Crystal record: Hf3Ni4Ge2Si2 (Immm)

Hf3Ni4Ge2Si2 was built from Zr3Ni4Ge2Si2 (Immm) by replacing Zr by Hf.

Method
The geometry is from r2SCAN (500 eV cutoff) under symmetry constraints. Values from the hybrid HSE06 and the machine-learned potential PET-OMat-S follow a separate relaxation.

Computing times, on virtual CPUs of a shared AMD EPYC server
Method | k-points | One run
r2SCAN | 8×8×8 | 2.8 min on 1 CPU
r2SCAN+rVV10 | 8×8×8 | 91 s on 1 CPU
HSE06 | 8×8×8 | 69 s on 16 CPUs
PET-OMat-S | n/a | under 1 s on 1 CPU
One run is the wall time to compute the 11-atom cell from scratch, at fixed geometry with those k-points, plus any analysis of its bands, orbitals and charges, which differs between methods.

The properties listed below are for a state with no moment on Ni. HSE06 tends to make a metal's bands too wide and its moments too large, so a GGA is often nearer to measurement. The density of states is a broadened average over interpolated bands, and can be 20% or more from the value at the Fermi level itself.

Properties
Property | r2SCAN | HSE06 | PET-OMat-S
Formation energy (eV/atom) | −0.807 | −0.833 | −0.766
Volume per atom (Å³) | 14.23 | 14.25 | 14.48
Bulk modulus (GPa) | 180 | n/a | 162
Density of states within 0.4 eV of E_F (states/eV per atom) | 0.34 | 0.26 | n/a
Shear modulus (GPa) | 112 | n/a | 89
Debye temperature from elasticity (K) | 449 | n/a | 402

It has no band gap in r2SCAN, and the states at the Fermi level are mainly Ni d and Hf d. It has none in HSE06 either.

Stability
At 0 K, PBEsol in a DFT program finds no imaginary vibration at the zone centre.

Structure
The crystal is orthorhombic (Immm). Its primitive cell in fractional coordinates:
a, b, c = 3.844, 6.398, 7.376 Å; α, β, γ = 115.7°, 105.11°, 90°
Si 0.7866 0.7866 0.5732
Si 0.2134 0.2134 0.4268
Ni 0.6808 0.9817 0.3615
Ni 0.3192 0.0183 0.6385
Ni 0.6808 0.3798 0.3615
Ni 0.3192 0.6202 0.6385
Ge 0.5 0.7008 0
Ge 0.5 0.2992 0
Hf 0 0 0
Hf 0.1291 0.6291 0.2581
Hf 0.8709 0.3709 0.7419